Computed properties of KLaZr2O6 (Pmma)

This crystal was derived from NaLaZr2O6 (Imm2) by rearranging the Na and La atoms into a pattern of space group Pmma, then replacing Na by K.

Method
The geometry is from r2SCAN (VASP, 520 eV cutoff) under symmetry constraints. Single-point runs followed with the hybrid PBE0@PBE (GPAW). Values from PBE (VASP) follow a separate relaxation.

Computing times, on virtual CPUs of a shared server
Method | k-points | One run
r2SCAN (VASP) | 4×4×3 | not given
r2SCAN (GPAW) | 4×4×3 | 2.9 h on 8 CPUs
PBE (VASP) | 4×4×3 | not given
revTPSS (VASP) | 4×4×3 | not given
PBE0@PBE (GPAW) | 2×2×2 | 5.5 min on 6 CPUs
One run is the wall time to compute the 20-atom cell from scratch, at fixed geometry with those k-points, plus any analysis of its bands, orbitals and charges, which differs between methods.

A machine-learned potential finds that this structure, once disturbed, distorts and gains at least 8 meV per atom.

Structure
The crystal is orthorhombic (Pmma). Its primitive cell in POSCAR format:
KLaZr2O6
1.0
0 -5.8125 0
-5.8024 0 0
0 0 -8.2912
O K La Zr
12 2 2 4
Direct
0.2592 0.7596 0.3131
0.7592 0.2596 0.7554
0.2592 0.2596 0.6869
0.7592 0.7596 0.2446
0.2592 0.2596 0.3131
0.7592 0.7596 0.7554
0.2592 0.7596 0.6869
0.7592 0.2596 0.2446
0.0612 0.0096 0
0.5901 0.5096 0.5
0.4572 0.5096 0
0.9283 0.0096 0.5
0.5264 0.0096 0
0.992 0.5096 0
0.0012 0.5096 0.5
0.5172 0.0096 0.5
0.508 0.5096 0.7546
0.0104 0.0096 0.2454
0.508 0.5096 0.2454
0.0104 0.0096 0.7546

Stability
At 0 K, the machine-learned potential MACE-MPA-0 finds it unstable, with imaginary vibration at the zone centre (down to 95i cm⁻¹).

Properties
Band gap (eV): r2SCAN gives 3.92, PBE0@PBE gives 6.04, PBE gives 3.38
Formation energy (eV/atom): r2SCAN gives −3.562, PBE gives −3.239
Volume per atom (Å³): r2SCAN gives 13.98, PBE gives 14.21

In r2SCAN the gap is indirect; the valence edge is mainly O p; the conduction edge is mainly Zr d.